MoAgCu2 (Pmm2)

This crystal was built from RuAgCu2 (Pmm2; itself made from Cu by substitution) by replacing Ru by Mo.

Our DFT code relaxed the cell in r2SCAN, with our DFT code's soft PAW datasets, plane waves to 500 eV, Gaussian smearing of 0.1 eV. A copy was also relaxed with the hybrid HSE06 (our DFT code).

Computing times, on virtual CPUs of a shared AMD EPYC server
Method | k-points | One run
r2SCAN (our DFT code) | 16×9×9 | 95 s on 1 CPU
mBEEF (VASP) | 16×9×9 | not given
r2SCAN+SOC (our DFT code) | 16×9×9 | 2.3 min on 2 CPUs
HSE06 (our DFT code) | 13×7×7 | 88 s on 4 CPUs
One run is the wall time to compute the 4-atom cell from scratch, at fixed geometry with those k-points, plus any analysis of its bands, orbitals and charges, which differs between methods.

A machine-learned potential finds that this structure, once disturbed, distorts and gains at least 5 meV per atom. The plasma energy is the unscreened one, from the bands' slopes on the Fermi surface, which was sampled on a fine grid of its own, and not on the k-mesh. It is not the plasmon's energy, which is shifted by transitions between bands. Among metals that have been measured, Drude fits to optical data mostly come within 10% of such values for simple and noble metals. They are up to about 40% lower for transition metals and their compounds, and lower still for strongly correlated ones. The mean over directions is a root mean square. The product ρλ of resistivity and mean free path follows from the Fermi surface alone, which was sampled on a fine grid of its own, and not on the k-mesh. It assumes one mean free path λ for all electrons, and gives neither ρ nor λ by itself. The smaller it is, the less resistivity a thin film's or wire's surfaces add. As a guide to real films it is rough: among metals that have been measured, fits to resistivity against thickness match it for some, and are larger for most, at times tenfold. The mean over directions is a harmonic one. HSE06 tends to make a metal's bands too wide and its moments too large, so a GGA is often nearer to measurement.

data_MoAgCu2
_symmetry_space_group_name_H-M 'Pmm2'
_symmetry_Int_Tables_number 25
_cell_length_a 2.578
_cell_length_b 4.51
_cell_length_c 4.86
_cell_angle_alpha 90
_cell_angle_beta 90
_cell_angle_gamma 90
loop_
_atom_site_label
_atom_site_fract_x
_atom_site_fract_y
_atom_site_fract_z
Cu1 0.5 0.5 0.1543
Cu2 0 0 0.3488
Mo1 0 0.5 0.6364
Ag1 0.5 0 0.8605

At 0 K, PBEsol in our DFT code finds almost no stiffness against one strain, though PBEsol in the program VASP finds no imaginary vibration at the zone centre. In r2SCAN it is unstable against its elements.

Method | Formation energy (eV/atom) | Volume per atom (Å³) | Drude plasma energy (mean over directions), in eV | Resistivity times mean free path, ρλ (mean over directions), in 10⁻¹⁶ Ω m²
r2SCAN | 0.456 | 14.12 | 4.26 | 12.28
HSE06 | 0.517 | 14.30 | n/a | n/a

It has no band gap in r2SCAN, and the states at the Fermi level are mainly Mo d. It has none in HSE06 either.